Relaxed structures: NbWTe4

In NbWTe4, one Te atom in 16 (next to 3 W) was replaced by P, As or I. All runs used one cell of 24 atoms, in which the atoms and the lattice relaxed.

P substituting for Te (next to 3 W) in NbWTe4 (P-6m2), 1 in 16, relaxed in rev-vdW-DF2 (VASP):
{"group": "P3m1", "cell": {"a": 7.174, "c": 13.771}, "sites": [["Nb", "1a", 0, 0, 0.0015], ["Nb", "3d", 0.014, 0.507, 0.9994], ["P", "1a", 0, 0, 0.6051], ["Te", "1a", 0, 0, 0.3647], ["Te", "1c", "2/3", "1/3", 0.1298], ["Te", "1c", "2/3", "1/3", 0.8688], ["Te", "3d", 0.0018, 0.5009, 0.6324], ["Te", "3d", 0.1649, 0.3298, 0.862], ["Te", "3d", 0.1667, 0.3334, 0.1371], ["Te", "3d", 0.5, 0.0001, 0.3741], ["W", "1c", "2/3", "1/3", 0.5037], ["W", "3d", 0.1594, 0.3188, 0.5038]]}

As substituting for Te (next to 3 W) in NbWTe4 (P-6m2), 1 in 16, relaxed in rev-vdW-DF2 (VASP):
{"group": "P3m1", "cell": {"a": 7.183, "c": 13.731}, "sites": [["As", "1a", 0, 0, 0.6188], ["Nb", "1a", 0, 0, 0.0003], ["Nb", "3d", 0.013, 0.5065, 0.9988], ["Te", "1a", 0, 0, 0.3671], ["Te", "1c", "2/3", "1/3", 0.1298], ["Te", "1c", "2/3", "1/3", 0.8678], ["Te", "3d", 0.0001, 0.5, 0.3729], ["Te", "3d", 0.0015, 0.5007, 0.632], ["Te", "3d", 0.1651, 0.3301, 0.8612], ["Te", "3d", 0.1666, 0.3332, 0.1366], ["W", "1c", "2/3", "1/3", 0.5028], ["W", "3d", 0.1615, 0.3229, 0.5029]]}

I substituting for Te (next to 3 W) in NbWTe4 (P-6m2), 1 in 16, relaxed in rev-vdW-DF2 (VASP):
{"group": "P3m1", "cell": {"a": 7.204, "c": 13.824}, "sites": [["I", "1a", 0, 0, 0.6325], ["Nb", "1a", 0, 0, 0], ["Nb", "3d", 0.5051, 0.0101, 0.9999], ["Te", "1a", 0, 0, 0.3696], ["Te", "1c", "2/3", "1/3", 0.1384], ["Te", "1c", "2/3", "1/3", 0.8614], ["Te", "3d", 0.0019, 0.501, 0.369], ["Te", "3d", 0.1671, 0.3341, 0.8666], ["Te", "3d", 0.1672, 0.3344, 0.133], ["Te", "3d", 0.5005, 0.0011, 0.6309], ["W", "1c", "2/3", "1/3", 0.4993], ["W", "3d", 0.1672, 0.3344, 0.5003]]}
